Relaxed structures: GeSi2O6

Biaxial strain was applied to GeSi2O6 in the (010) plane. Positive strain is tensile. Indices refer to the conventional cell of the ordered crystal (C222). On the hexagonal axes of the simpler crystal in which Si and Ge aren't told apart, (010) is of the type {10-10}. The atoms and the rest of the lattice relaxed, so that the only stress is the imposed one.

GeSi2O6 (C222), +1% biaxial strain in the (010) plane, relaxed in PBEsol (VASP):
{"group": "C222", "cell": {"a": 5.195, "b": 8.937, "c": 5.725}, "sites": [["Ge", "2b", 0, 0.5, 0], ["O", "4h", 0, 0.2179, 0.5], ["O", "8l", 0.2058, 0.3963, 0.175], ["Si", "4k", 0.25, 0.25, 0.3382]]}

GeSi2O6 (C222), +2% biaxial strain in the (010) plane, relaxed in PBEsol (VASP):
{"group": "C222", "cell": {"a": 5.246, "b": 8.823, "c": 5.782}, "sites": [["Ge", "2b", 0, 0.5, 0], ["O", "4h", 0, 0.2186, 0.5], ["O", "8l", 0.2047, 0.3973, 0.1767], ["Si", "4k", 0.25, 0.25, 0.3404]]}

GeSi2O6 (C222), +3% biaxial strain in the (010) plane, relaxed in PBEsol (VASP):
{"group": "C222", "cell": {"a": 5.297, "b": 8.709, "c": 5.839}, "sites": [["Ge", "2b", 0, 0.5, 0], ["O", "4h", 0, 0.2192, 0.5], ["O", "8l", 0.2036, 0.3984, 0.1782], ["Si", "4k", 0.25, 0.25, 0.3426]]}

GeSi2O6 (C222), +3% biaxial strain in the (010) plane, other dimensions held, relaxed in PBEsol (VASP):
{"group": "C222", "cell": {"a": 5.297, "b": 9.049, "c": 5.839}, "sites": [["Ge", "2b", 0, 0.5, 0], ["O", "4h", 0, 0.2196, 0.5], ["O", "8l", 0.197, 0.3938, 0.1762], ["Si", "4k", 0.25, 0.25, 0.34]]}
